Relaxed structures: HfSnO4

Films of HfSnO4 with (100) faces were cut to different thicknesses. Each has the bulk's composition, and bare surfaces. The in-plane lattice was held at the bulk's, and all atoms relaxed.

HfSnO4 (P-421m), relaxed in PBE (Quantum ESPRESSO):
{"group": "P-42_1m", "cell": {"a": 4.852, "c": 6.497}, "sites": [["Hf", "2c", 0, 0.5, 0.8756], ["O", "4e", 0.1941, 0.6941, 0.1258], ["O", "4e", 0.1957, 0.6957, 0.626], ["Sn", "2c", 0, 0.5, 0.3763]]}

The (100) surface of HfSnO4 (P-421m), 4.8 Å film, relaxed in PBE (Quantum ESPRESSO):
12
Lattice="4.8524 0 0 0 6.4966 0 0 0 17.3158" pbc="T T F"
O 4.08 0.847 6.438
O 4.031 4.071 6.433
Hf 4.609 5.689 7.423
Sn 4.648 2.465 7.469
O 1.048 4.052 8.192
O 0.993 0.821 8.327
O 3.419 5.676 8.989
O 3.475 2.445 9.124
Sn 2.222 4.032 9.847
Hf 2.183 0.807 9.893
O 1.605 2.425 10.883
O 1.654 5.649 10.878

The (100) surface of HfSnO4 (P-421m), 7.3 Å film, relaxed in PBE (Quantum ESPRESSO):
18
Lattice="4.8524 0 0 0 6.4966 0 0 0 19.7385" pbc="T T F"
O 4.163 0.824 6.425
O 4.258 4.052 6.414
Hf 4.722 5.701 7.426
Sn 4.821 2.432 7.453
O 1.099 0.815 8.28
O 1.117 4.066 8.307
O 3.416 5.694 8.94
O 3.454 2.419 8.988
Hf 2.426 0.834 9.869
Sn 2.426 4.042 9.869
O 1.398 2.419 10.751
O 1.436 5.694 10.799
O 3.735 4.066 11.432
O 3.754 0.815 11.459
Sn 0.031 2.432 12.285
Hf 0.13 5.701 12.313
O 0.689 0.824 13.314
O 0.594 4.052 13.324

The (100) surface of HfSnO4 (P-421m), 9.7 Å film, relaxed in PBE (Quantum ESPRESSO):
24
Lattice="4.8524 0 0 0 6.4966 0 0 0 22.1612" pbc="T T F"
O 4.108 0.838 6.42
O 4.183 4.069 6.402
Hf 4.659 5.709 7.417
Sn 4.737 2.45 7.452
O 1.027 0.835 8.293
O 1.036 4.064 8.303
O 3.347 5.695 8.916
O 3.37 2.435 8.984
Hf 2.335 0.822 9.868
Sn 2.35 4.052 9.864
O 1.391 2.42 10.814
O 1.425 5.688 10.791
O 3.817 4.076 11.347
O 3.851 0.809 11.37
Sn 4.776 2.444 12.297
Hf 4.761 5.675 12.293
O 0.92 0.802 13.245
O 0.944 4.062 13.177
O 3.462 2.433 13.858
O 3.454 5.662 13.868
Hf 2.233 0.788 14.744
Sn 2.31 4.047 14.709
O 1.682 5.658 15.742
O 1.757 2.428 15.759
